Relaxed structures: WMo

Hydrostatic pressure was applied to WMo. The atoms and the lattice relaxed at each pressure.

WMo (R-3m), at 3 GPa, relaxed in PBEsol:
{"group": "R-3m", "cell": {"a": 2.96, "c": 12.457}, "sites": [["Mo", "3a", 0, 0, 0], ["W", "3b", 0, 0, 0.5]]}

WMo (R-3m), at 6 GPa, relaxed in PBEsol:
{"group": "R-3m", "cell": {"a": 2.947, "c": 12.432}, "sites": [["Mo", "3a", 0, 0, 0], ["W", "3b", 0, 0, 0.5]]}

WMo (R-3m), at 9 GPa, relaxed in PBEsol:
{"group": "R-3m", "cell": {"a": 2.936, "c": 12.408}, "sites": [["Mo", "3a", 0, 0, 0], ["W", "3b", 0, 0, 0.5]]}
